Trigonal SnGeS2 from first principles

SnGeS2 was derived from SnGeTe2 (R-3m; itself made from GeTe by substitution) by replacing Te by S.

VASP relaxed the cell in PBEsol, with PBE PAW potentials (S, Ge_d, Sn_d), a 500 eV cutoff, Gaussian smearing of 0.02 eV. A copy was also relaxed with the machine-learned potential MACE-MPA-0.

Computing times, on virtual CPUs of a shared server
Method | k-points | One run
PBEsol (VASP) | 9×9×9 | not given
r2SCAN (GPAW) | 9×9×9 | 7.6 min on 2 CPUs
MACE-MPA-0 | n/a | under 1 s on 1 CPU
One run is the wall time to compute the 4-atom cell from scratch, at fixed geometry with those k-points, plus any analysis of its bands, orbitals and charges, which differs between methods.

A machine-learned potential finds that this structure, once disturbed, distorts and gains at least 41 meV per atom. The formation energy's elemental references include the S8 molecule. A review of the runs doubts the band gap from r2SCAN (GPAW), as the k-points may have missed a band edge, or a crossing of bands.

The crystal is trigonal (R-3m). Its primitive cell in extended XYZ format, in Å:
4
Lattice="3.908 0 0 1.954 -3.3844 0 -1.954 1.1281 -6.4374" pbc="T T T"
Ge 1.954 -1.128 -3.219
Sn 0 0 0
S 3.908 -2.256 -1.733
S 0 0 -4.704

Sn has 6 S at 2.85 Å; Ge has 6 S at 2.70 Å.

Formation energy (eV/atom): PBEsol gives −0.351, MACE-MPA-0 gives −0.293
Volume per atom (Å³): PBEsol gives 21.29, MACE-MPA-0 gives 22.57
Bulk modulus (GPa): MACE-MPA-0 gives 65
Highest TO phonon at Γ (cm⁻¹): PBEsol gives 231, MACE-MPA-0 gives 235

It has no band gap in PBEsol.

The polar vibrations of monochalcogenides of Ge, Sn or Pb are sensitive to the pseudopotential, the basis and, with a narrow gap or none, the k-mesh. Under one functional, two programs can differ on them by tens of cm⁻¹, and even on whether the cell is stable, so a difference between methods needn't come from the functional. At 0 K, PBEsol finds it unstable, with imaginary vibration at the zone centre (down to 58i cm⁻¹).